Relaxed structures: MgAl2O4

A uniaxial stress strained MgAl2O4 along [110]. Positive strain is tensile. The atoms and the rest of the lattice relaxed, so that the only stress is the imposed one.

MgAl2O4 (Fd-3m), -0.8% uniaxial strain along [110], relaxed in r2SCAN (VASP):
{"group": "Imma", "cell": {"a": 5.666, "b": 5.709, "c": 8.117}, "sites": [["Al", "4a", 0, 0, 0], ["Al", "4c", 0.25, 0.25, 0.25], ["Mg", "4e", 0, 0.25, 0.6259], ["O", "8h", 0, 0.0265, 0.2356], ["O", "8i", 0.224, 0.25, 0.0141]]}

MgAl2O4 (Fd-3m), -0.8% uniaxial strain along [110], relaxed in PBEsol (VASP):
{"group": "Imma", "cell": {"a": 5.686, "b": 5.728, "c": 8.145}, "sites": [["Al", "4a", 0, 0, 0], ["Al", "4c", 0.25, 0.25, 0.25], ["Mg", "4e", 0, 0.25, 0.6258], ["O", "8h", 0, 0.0264, 0.2357], ["O", "8i", 0.2241, 0.25, 0.0141]]}

MgAl2O4 (Fd-3m), +0.8% uniaxial strain along [110], relaxed in r2SCAN (VASP):
{"group": "Imma", "cell": {"a": 5.715, "b": 5.758, "c": 8.039}, "sites": [["Al", "4a", 0, 0, 0], ["Al", "4d", 0.25, 0.25, 0.75], ["Mg", "4e", 0, 0.25, 0.3741], ["O", "8h", 0, 0.0281, 0.763], ["O", "8i", 0.2223, 0.25, 0.9873]]}

MgAl2O4 (Fd-3m), +0.8% uniaxial strain along [110], relaxed in PBEsol (VASP):
{"group": "Imma", "cell": {"a": 5.735, "b": 5.777, "c": 8.065}, "sites": [["Al", "4a", 0, 0, 0], ["Al", "4d", 0.25, 0.25, 0.75], ["Mg", "4e", 0, 0.25, 0.3741], ["O", "8h", 0, 0.0281, 0.7629], ["O", "8i", 0.2224, 0.25, 0.9874]]}

MgAl2O4 (Fd-3m), +1.6% uniaxial strain along [110], relaxed in r2SCAN (VASP):
{"group": "Imma", "cell": {"a": 5.719, "b": 5.803, "c": 7.999}, "sites": [["Al", "4a", 0, 0, 0], ["Al", "4d", 0.25, 0.25, 0.75], ["Mg", "4e", 0, 0.25, 0.3732], ["O", "8h", 0, 0.0292, 0.7624], ["O", "8i", 0.2218, 0.25, 0.9881]]}

MgAl2O4 (Fd-3m), +1.6% uniaxial strain along [110], relaxed in PBEsol (VASP):
{"group": "Imma", "cell": {"a": 5.739, "b": 5.823, "c": 8.024}, "sites": [["Al", "4a", 0, 0, 0], ["Al", "4d", 0.25, 0.25, 0.75], ["Mg", "4e", 0, 0.25, 0.3732], ["O", "8h", 0, 0.0292, 0.7622], ["O", "8i", 0.2217, 0.25, 0.9883]]}

MgAl2O4 (Fd-3m), +1.6% uniaxial strain along [110], other dimensions held, relaxed in r2SCAN (VASP):
{"group": "Imma", "cell": {"a": 5.712, "b": 5.803, "c": 8.078}, "sites": [["Al", "4a", 0, 0, 0], ["Al", "4d", 0.25, 0.25, 0.75], ["Mg", "4e", 0, 0.25, 0.3732], ["O", "8h", 0, 0.0286, 0.7634], ["O", "8i", 0.2225, 0.25, 0.9872]]}

MgAl2O4 (Fd-3m), +1.6% uniaxial strain along [110], other dimensions held, relaxed in PBEsol (VASP):
{"group": "Imma", "cell": {"a": 5.731, "b": 5.823, "c": 8.106}, "sites": [["Al", "4a", 0, 0, 0], ["Al", "4d", 0.25, 0.25, 0.75], ["Mg", "4e", 0, 0.25, 0.3732], ["O", "8h", 0, 0.0285, 0.7633], ["O", "8i", 0.2225, 0.25, 0.9872]]}
